Relaxed structures: Mg5IrPd4

In Mg5IrPd4, one Ir atom in 4 was replaced by Ni, Cu or Pt. All runs used one cell of 40 atoms, in which the atoms and the lattice relaxed.

Mg5IrPd4 (P4/mmm), relaxed in HSE06:
{"group": "P4/mmm", "cell": {"a": 3.18, "c": 15.379}, "sites": [["Ir", "1d", 0.5, 0.5, 0.5], ["Mg", "1a", 0, 0, 0], ["Mg", "2g", 0, 0, 0.2023], ["Mg", "2g", 0, 0, 0.406], ["Pd", "2h", 0.5, 0.5, 0.1007], ["Pd", "2h", 0.5, 0.5, 0.3012]]}

Mg5IrPd4 (P4/mmm), relaxed in HSE12:
{"group": "P4/mmm", "cell": {"a": 3.176, "c": 15.366}, "sites": [["Ir", "1d", 0.5, 0.5, 0.5], ["Mg", "1a", 0, 0, 0], ["Mg", "2g", 0, 0, 0.2024], ["Mg", "2g", 0, 0, 0.4062], ["Pd", "2h", 0.5, 0.5, 0.1008], ["Pd", "2h", 0.5, 0.5, 0.3013]]}

Ni substituting for Ir in Mg5IrPd4 (P4/mmm), 1 in 4, relaxed in r2SCAN:
{"group": "I4/mmm", "cell": {"a": 6.339, "c": 30.685}, "sites": [["Ir", "2a", 0, 0, 0], ["Ir", "4c", 0, 0.5, 0], ["Mg", "8f", 0.25, 0.25, 0.25], ["Mg", "16m", 0.2494, 0.2494, 0.0477], ["Mg", "16m", 0.2499, 0.2499, 0.3508], ["Ni", "2b", 0, 0, 0.5], ["Pd", "4e", 0, 0, 0.0998], ["Pd", "4e", 0, 0, 0.1997], ["Pd", "4e", 0, 0, 0.3002], ["Pd", "4e", 0, 0, 0.4014], ["Pd", "8g", 0, 0.5, 0.0993], ["Pd", "8g", 0, 0.5, 0.1996]]}

Ni substituting for Ir in Mg5IrPd4 (P4/mmm), 1 in 4, relaxed in PBEsol:
{"group": "I4/mmm", "cell": {"a": 6.322, "c": 30.527}, "sites": [["Ir", "2a", 0, 0, 0], ["Ir", "4c", 0, 0.5, 0], ["Mg", "8f", 0.25, 0.25, 0.25], ["Mg", "16m", 0.2499, 0.2499, 0.0479], ["Mg", "16m", 0.25, 0.25, 0.1492], ["Ni", "2b", 0, 0, 0.5], ["Pd", "4e", 0, 0, 0.0997], ["Pd", "4e", 0, 0, 0.1997], ["Pd", "4e", 0, 0, 0.3002], ["Pd", "4e", 0, 0, 0.4011], ["Pd", "8g", 0, 0.5, 0.0993], ["Pd", "8g", 0, 0.5, 0.1997]]}

Ni substituting for Ir in Mg5IrPd4 (P4/mmm), 1 in 4, relaxed in HSE06:
{"group": "I4/mmm", "cell": {"a": 6.356, "c": 30.716}, "sites": [["Ir", "2a", 0, 0, 0], ["Ir", "4c", 0, 0.5, 0], ["Mg", "8f", 0.25, 0.25, 0.25], ["Mg", "16m", 0.249, 0.249, 0.0473], ["Mg", "16m", 0.2499, 0.2499, 0.351], ["Ni", "2b", 0, 0, 0.5], ["Pd", "4e", 0, 0, 0.0998], ["Pd", "4e", 0, 0, 0.1997], ["Pd", "4e", 0, 0, 0.3003], ["Pd", "4e", 0, 0, 0.4013], ["Pd", "8g", 0, 0.5, 0.0991], ["Pd", "8g", 0, 0.5, 0.1996]]}

Cu substituting for Ir in Mg5IrPd4 (P4/mmm), 1 in 4, relaxed in r2SCAN:
{"group": "I4/mmm", "cell": {"a": 6.352, "c": 30.688}, "sites": [["Cu", "2b", 0, 0, 0.5], ["Ir", "2a", 0, 0, 0], ["Ir", "4c", 0, 0.5, 0], ["Mg", "8f", 0.25, 0.25, 0.25], ["Mg", "16m", 0.2469, 0.2469, 0.0482], ["Mg", "16m", 0.2493, 0.2493, 0.3507], ["Pd", "4e", 0, 0, 0.1005], ["Pd", "4e", 0, 0, 0.1996], ["Pd", "4e", 0, 0, 0.3], ["Pd", "4e", 0, 0, 0.4017], ["Pd", "8g", 0, 0.5, 0.0993], ["Pd", "8g", 0, 0.5, 0.1997]]}

Cu substituting for Ir in Mg5IrPd4 (P4/mmm), 1 in 4, relaxed in PBEsol:
{"group": "I4/mmm", "cell": {"a": 6.336, "c": 30.528}, "sites": [["Cu", "2b", 0, 0, 0.5], ["Ir", "2a", 0, 0, 0], ["Ir", "4c", 0, 0.5, 0], ["Mg", "8f", 0.25, 0.25, 0.25], ["Mg", "16m", 0.2473, 0.2473, 0.0484], ["Mg", "16m", 0.2495, 0.2495, 0.3506], ["Pd", "4e", 0, 0, 0.1004], ["Pd", "4e", 0, 0, 0.1996], ["Pd", "4e", 0, 0, 0.3], ["Pd", "4e", 0, 0, 0.4015], ["Pd", "8g", 0, 0.5, 0.0993], ["Pd", "8g", 0, 0.5, 0.1997]]}

Cu substituting for Ir in Mg5IrPd4 (P4/mmm), 1 in 4, relaxed in HSE06:
{"group": "I4/mmm", "cell": {"a": 6.372, "c": 30.727}, "sites": [["Cu", "2b", 0, 0, 0.5], ["Ir", "2a", 0, 0, 0], ["Ir", "4c", 0, 0.5, 0], ["Mg", "8f", 0.25, 0.25, 0.25], ["Mg", "16m", 0.2457, 0.2457, 0.048], ["Mg", "16m", 0.2493, 0.2493, 0.3508], ["Pd", "4e", 0, 0, 0.1007], ["Pd", "4e", 0, 0, 0.1996], ["Pd", "4e", 0, 0, 0.3], ["Pd", "4e", 0, 0, 0.4017], ["Pd", "8g", 0, 0.5, 0.0992], ["Pd", "8g", 0, 0.5, 0.1997]]}

Pt substituting for Ir in Mg5IrPd4 (P4/mmm), 1 in 4, relaxed in r2SCAN:
{"group": "I4/mmm", "cell": {"a": 6.348, "c": 30.73}, "sites": [["Ir", "2a", 0, 0, 0], ["Ir", "4c", 0, 0.5, 0], ["Mg", "8f", 0.25, 0.25, 0.25], ["Mg", "16m", 0.2475, 0.2475, 0.0481], ["Mg", "16m", 0.2499, 0.2499, 0.3505], ["Pd", "4e", 0, 0, 0.1004], ["Pd", "4e", 0, 0, 0.1999], ["Pd", "4e", 0, 0, 0.3001], ["Pd", "4e", 0, 0, 0.4004], ["Pd", "8g", 0, 0.5, 0.0997], ["Pd", "8g", 0, 0.5, 0.1998], ["Pt", "2b", 0, 0, 0.5]]}

Pt substituting for Ir in Mg5IrPd4 (P4/mmm), 1 in 4, relaxed in PBEsol:
{"group": "I4/mmm", "cell": {"a": 6.331, "c": 30.574}, "sites": [["Ir", "2a", 0, 0, 0], ["Ir", "4c", 0, 0.5, 0], ["Mg", "8f", 0.25, 0.25, 0.25], ["Mg", "16m", 0.2476, 0.2476, 0.0484], ["Mg", "16m", 0.2499, 0.2499, 0.3504], ["Pd", "4e", 0, 0, 0.1004], ["Pd", "4e", 0, 0, 0.1999], ["Pd", "4e", 0, 0, 0.3001], ["Pd", "4e", 0, 0, 0.4004], ["Pd", "8g", 0, 0.5, 0.0997], ["Pd", "8g", 0, 0.5, 0.1999], ["Pt", "2b", 0, 0, 0.5]]}

Pt substituting for Ir in Mg5IrPd4 (P4/mmm), 1 in 4, relaxed in HSE06:
{"group": "I4/mmm", "cell": {"a": 6.363, "c": 30.767}, "sites": [["Ir", "2a", 0, 0, 0], ["Ir", "4c", 0, 0.5, 0], ["Mg", "8f", 0.25, 0.25, 0.25], ["Mg", "16m", 0.247, 0.247, 0.0478], ["Mg", "16m", 0.2499, 0.2499, 0.3506], ["Pd", "4e", 0, 0, 0.1003], ["Pd", "4e", 0, 0, 0.1999], ["Pd", "4e", 0, 0, 0.3002], ["Pd", "4e", 0, 0, 0.4005], ["Pd", "8g", 0, 0.5, 0.0996], ["Pd", "8g", 0, 0.5, 0.1998], ["Pt", "2b", 0, 0, 0.5]]}

Pt substituting for Ir in Mg5IrPd4 (P4/mmm), 1 in 4, relaxed in HSE12:
{"group": "I4/mmm", "cell": {"a": 6.356, "c": 30.736}, "sites": [["Ir", "2a", 0, 0, 0], ["Ir", "4c", 0, 0.5, 0], ["Mg", "8f", 0.25, 0.25, 0.25], ["Mg", "16m", 0.2469, 0.2469, 0.0477], ["Mg", "16m", 0.2499, 0.2499, 0.3507], ["Pd", "4e", 0, 0, 0.1003], ["Pd", "4e", 0, 0, 0.1999], ["Pd", "4e", 0, 0, 0.3002], ["Pd", "4e", 0, 0, 0.4005], ["Pd", "8g", 0, 0.5, 0.0996], ["Pd", "8g", 0, 0.5, 0.1998], ["Pt", "2b", 0, 0, 0.5]]}
